Relaxed structures: Na2CrO4

One point defect at a time was put into Na2CrO4: Na vacancy (4-fold site); Li interstitial. The perfect cell has 28 atoms. Its lattice was held, and the atoms relaxed.

A neutral Na vacancy (4-fold site) in Na2CrO4 (Cmcm), 28-atom cell, spin-polarized, relaxed in r2SCAN (doubtful):
{"group": "Imm2", "cell": {"a": 5.84, "b": 14.171, "c": 9.151}, "sites": [["Cr", "2a", 0, 0, 0.1528], ["Cr", "2b", 0, 0.5, 0.1364], ["Cr", "4d", 0, 0.2499, 0.8556], ["Na", "2b", 0, 0.5, 0.8009], ["Na", "4d", 0, 0.1224, 0.5102], ["Na", "4d", 0, 0.2474, 0.1868], ["Na", "4d", 0, 0.3772, 0.4915], ["O", "4c", 0.2245, 0.5, 0.0278], ["O", "4c", 0.2354, 0, 0.0547], ["O", "4d", 0, 0.0939, 0.2569], ["O", "4d", 0, 0.1555, 0.7563], ["O", "4d", 0, 0.3418, 0.7477], ["O", "4d", 0, 0.4049, 0.2374], ["O", "8e", 0.2309, 0.251, 0.9605]]}

A neutral Na vacancy (4-fold site) in Na2CrO4 (Cmcm), 28-atom cell, spin-polarized, relaxed in PBE (doubtful):
{"group": "Imm2", "cell": {"a": 5.984, "b": 14.341, "c": 9.362}, "sites": [["Cr", "2a", 0, 0, 0.8609], ["Cr", "2b", 0, 0.5, 0.8463], ["Cr", "4d", 0, 0.2493, 0.1458], ["Na", "2a", 0, 0, 0.1923], ["Na", "4d", 0, 0.1228, 0.508], ["Na", "4d", 0, 0.2521, 0.8173], ["Na", "4d", 0, 0.3782, 0.4903], ["O", "4c", 0.2218, 0, 0.9677], ["O", "4c", 0.2313, 0.5, 0.9434], ["O", "4d", 0, 0.0946, 0.7612], ["O", "4d", 0, 0.1564, 0.2499], ["O", "4d", 0, 0.3416, 0.2469], ["O", "4d", 0, 0.4063, 0.7438], ["O", "8e", 0.2276, 0.2493, 0.0424]]}

A neutral Li interstitial in Na2CrO4 (Cmcm), 28-atom cell, spin-polarized, relaxed in r2SCAN (doubtful):
29
Lattice="-5.8398 0 0 2.9199 -4.5753 7.0853 2.9199 4.5753 7.0853" pbc="T T T"
O -1.137 0.243 1.624
O -4.31 0.416 1.764
O 0.03 2.074 3.221
Na -2.685 -0.053 3.439
O 0.056 -2.228 3.861
Cr 0.16 -1.31 5.226
O 1.547 -0.429 5.229
O -1.15 -0.306 5.309
Na -2.349 -2.731 5.471
Na 0.267 1.683 5.462
O 2.597 2.332 6.41
O 0.096 -2.324 6.504
Na -2.865 0.075 7.055
O -0.331 2.419 7.542
O 3.107 -2.199 7.667
O 1.179 0.248 8.526
Na 3.19 2.857 8.61
Na -0.315 -1.621 8.653
Cr -0.052 1.35 8.769
Cr 3.051 -3.294 8.885
O -1.523 0.476 9.006
Na 2.415 -0.286 10.342
O 0.135 2.116 10.281
Li 4.433 1.171 10.789
O 0.087 -2.118 10.87
O 4.542 -0.162 12.12
Cr -0.031 -1.242 12.234
O 1.365 -0.384 12.449
Na 3.091 -0.007 14.096

A neutral Li interstitial in Na2CrO4 (Cmcm), 28-atom cell, spin-polarized, relaxed in PBE (doubtful):
29
Lattice="-5.9841 0 0 2.9921 -4.681 7.1706 2.9921 4.681 7.1706" pbc="T T T"
O -1.168 0.299 1.646
O -4.449 0.417 1.766
O 0.06 2.091 3.285
Na -2.777 0.007 3.496
O 0.066 -2.266 3.869
Cr 0.139 -1.348 5.263
O 1.543 -0.454 5.299
O -1.189 -0.338 5.346
Na 0.3 1.669 5.539
Na -2.38 -2.85 5.592
O 2.68 2.387 6.465
O 0.058 -2.384 6.55
Na -2.972 0.072 7.103
O -0.244 2.45 7.672
O 3.192 -2.224 7.801
Na -0.326 -1.664 8.724
O 1.182 0.287 8.665
Na 3.232 2.98 8.693
Cr -0.064 1.377 8.919
Cr 3.128 -3.363 9.004
O -1.536 0.516 9.096
O 0.119 2.15 10.408
Na 2.458 -0.376 10.473
O 0.106 -2.122 10.97
Li 4.511 1.208 10.954
O 4.707 -0.148 12.266
Cr -0.012 -1.265 12.369
O 1.411 -0.414 12.601
Na 3.187 -0.001 14.247
